Relaxed structures: FeSO4F

In FeSO4F, one Fe atom in 4 was replaced by Ti or Mn. All runs used one cell of 28 atoms, in which the atoms and the lattice relaxed.

FeSO4F (C2/c), spin-polarized, not the ground state, relaxed in r2SCAN+rVV10:
{"group": "C2/c", "cell": {"a": 7.346, "b": 6.958, "c": 7.308, "beta": 119.69}, "sites": [["F", "4e", 0, 0.3372, 0.75], ["Fe", "4c", 0.25, 0.25, 0], ["O", "8f", 0.101, 0.2665, 0.1648], ["O", "8f", 0.1593, 0.0204, 0.4212], ["S", "4e", 0, 0.1409, 0.25]]}

Ti substituting for Fe in FeSO4F (C2/c), 1 in 4, spin-polarized, not the ground state, relaxed in r2SCAN:
{"group": "P-1", "cell": {"a": 7.098, "b": 7.333, "c": 7.398, "alpha": 89.56, "beta": 89.68, "gamma": 61.07}, "sites": [["F", "2i", 0.0372, 0.248, 0.3854], ["F", "2i", 0.4599, 0.7377, 0.1263], ["Fe", "1g", 0, 0.5, 0.5], ["Fe", "2i", 0.2412, 0.0032, 0.259], ["O", "2i", 0.0241, 0.9115, 0.2056], ["O", "2i", 0.0844, 0.3515, 0.7446], ["O", "2i", 0.1698, 0.1649, 0.0217], ["O", "2i", 0.1998, 0.5842, 0.0442], ["O", "2i", 0.309, 0.4163, 0.4488], ["O", "2i", 0.3205, 0.8353, 0.4924], ["O", "2i", 0.4176, 0.6639, 0.7766], ["O", "2i", 0.4752, 0.0791, 0.2978], ["S", "2i", 0.0109, 0.2515, 0.8772], ["S", "2i", 0.4916, 0.753, 0.6272], ["Ti", "1e", 0.5, 0.5, 0]]}

Ti substituting for Fe in FeSO4F (C2/c), 1 in 4, spin-polarized, not the ground state, relaxed in PBEsol:
{"group": "P-1", "cell": {"a": 7.209, "b": 7.372, "c": 7.377, "alpha": 90.15, "beta": 119.22, "gamma": 90.21}, "sites": [["F", "2i", 0.1949, 0.8723, 0.7362], ["F", "2i", 0.2855, 0.615, 0.2471], ["Fe", "1h", 0.5, 0.5, 0.5], ["Fe", "2i", 0.2438, 0.7406, 0.0032], ["O", "2i", 0.0609, 0.2093, 0.09], ["O", "2i", 0.089, 0.2243, 0.6607], ["O", "2i", 0.1619, 0.5068, 0.8383], ["O", "2i", 0.2096, 0.037, 0.4115], ["O", "2i", 0.2812, 0.4552, 0.5868], ["O", "2i", 0.3277, 0.9792, 0.1596], ["O", "2i", 0.4305, 0.2532, 0.3561], ["O", "2i", 0.4505, 0.2959, 0.9207], ["S", "2i", 0.2513, 0.3739, 0.7538], ["S", "2i", 0.2566, 0.1218, 0.251], ["Ti", "1b", 0, 0, 0.5]]}

Ti substituting for Fe in FeSO4F (C2/c), 1 in 4, spin-polarized, not the ground state, relaxed in r2SCAN+rVV10:
{"group": "P-1", "cell": {"a": 6.957, "b": 7.262, "c": 7.397, "alpha": 90.29, "beta": 90.22, "gamma": 118.58}, "sites": [["F", "2i", 0.2004, 0.739, 0.8748], ["F", "2i", 0.2832, 0.248, 0.615], ["Fe", "1h", 0.5, 0.5, 0.5], ["Fe", "2i", 0.2448, 0.0032, 0.7416], ["O", "2i", 0.0673, 0.0843, 0.2015], ["O", "2i", 0.0734, 0.6663, 0.2225], ["O", "2i", 0.1457, 0.8324, 0.5103], ["O", "2i", 0.2224, 0.4193, 0.049], ["O", "2i", 0.2689, 0.5803, 0.4446], ["O", "2i", 0.3461, 0.1686, 0.9763], ["O", "2i", 0.4421, 0.9242, 0.3011], ["O", "2i", 0.4435, 0.348, 0.2579], ["S", "2i", 0.2377, 0.7529, 0.373], ["S", "2i", 0.2694, 0.2513, 0.1231], ["Ti", "1c", 0, 0.5, 0]]}

Mn substituting for Fe in FeSO4F (C2/c), 1 in 4, spin-polarized, not the ground state, relaxed in r2SCAN:
{"group": "P-1", "cell": {"a": 7.153, "b": 7.246, "c": 7.303, "alpha": 90.51, "beta": 90.33, "gamma": 118.81}, "sites": [["F", "2i", 0.0398, 0.7504, 0.3704], ["F", "2i", 0.4581, 0.2615, 0.1245], ["Fe", "1g", 0, 0.5, 0.5], ["Fe", "2i", 0.247, 0.0015, 0.2495], ["Mn", "1e", 0.5, 0.5, 0], ["O", "2i", 0.0255, 0.0828, 0.2064], ["O", "2i", 0.1012, 0.6707, 0.7276], ["O", "2i", 0.1747, 0.4167, 0.0471], ["O", "2i", 0.1902, 0.8531, 0.0109], ["O", "2i", 0.3028, 0.5761, 0.4442], ["O", "2i", 0.3317, 0.1677, 0.4835], ["O", "2i", 0.4122, 0.3386, 0.7705], ["O", "2i", 0.4703, 0.9169, 0.2959], ["S", "2i", 0.0172, 0.7526, 0.8729], ["S", "2i", 0.4965, 0.2532, 0.6281]]}

Mn substituting for Fe in FeSO4F (C2/c), 1 in 4, spin-polarized, not the ground state, relaxed in PBEsol:
{"group": "P-1", "cell": {"a": 7.239, "b": 7.28, "c": 7.297, "alpha": 90.55, "beta": 90.36, "gamma": 118.95}, "sites": [["F", "2i", 0.0413, 0.7514, 0.3708], ["F", "2i", 0.4559, 0.2619, 0.1246], ["Fe", "1g", 0, 0.5, 0.5], ["Fe", "2i", 0.2466, 0.0019, 0.25], ["Mn", "1e", 0.5, 0.5, 0], ["O", "2i", 0.0301, 0.0851, 0.2099], ["O", "2i", 0.0974, 0.6691, 0.728], ["O", "2i", 0.177, 0.4167, 0.045], ["O", "2i", 0.1865, 0.8558, 0.0106], ["O", "2i", 0.2991, 0.5762, 0.4451], ["O", "2i", 0.3362, 0.1669, 0.4843], ["O", "2i", 0.4173, 0.341, 0.771], ["O", "2i", 0.466, 0.9155, 0.2921], ["S", "2i", 0.0132, 0.752, 0.8729], ["S", "2i", 0.4987, 0.7462, 0.3708]]}

Mn substituting for Fe in FeSO4F (C2/c), 1 in 4, spin-polarized, not the ground state, relaxed in r2SCAN+rVV10:
{"group": "P-1", "cell": {"a": 7.025, "b": 7.19, "c": 7.299, "alpha": 90.55, "beta": 90.29, "gamma": 118.55}, "sites": [["F", "2i", 0.037, 0.7498, 0.37], ["F", "2i", 0.4602, 0.262, 0.1254], ["Fe", "1g", 0, 0.5, 0.5], ["Fe", "2i", 0.2469, 0.0014, 0.2494], ["Mn", "1e", 0.5, 0.5, 0], ["O", "2i", 0.0196, 0.0791, 0.2015], ["O", "2i", 0.1088, 0.6729, 0.7259], ["O", "2i", 0.1721, 0.419, 0.0486], ["O", "2i", 0.1982, 0.8503, 0.0126], ["O", "2i", 0.3058, 0.5741, 0.4418], ["O", "2i", 0.3239, 0.1695, 0.4821], ["O", "2i", 0.4034, 0.3348, 0.7725], ["O", "2i", 0.4759, 0.9209, 0.3004], ["S", "2i", 0.0232, 0.7527, 0.8737], ["S", "2i", 0.4903, 0.2523, 0.6278]]}
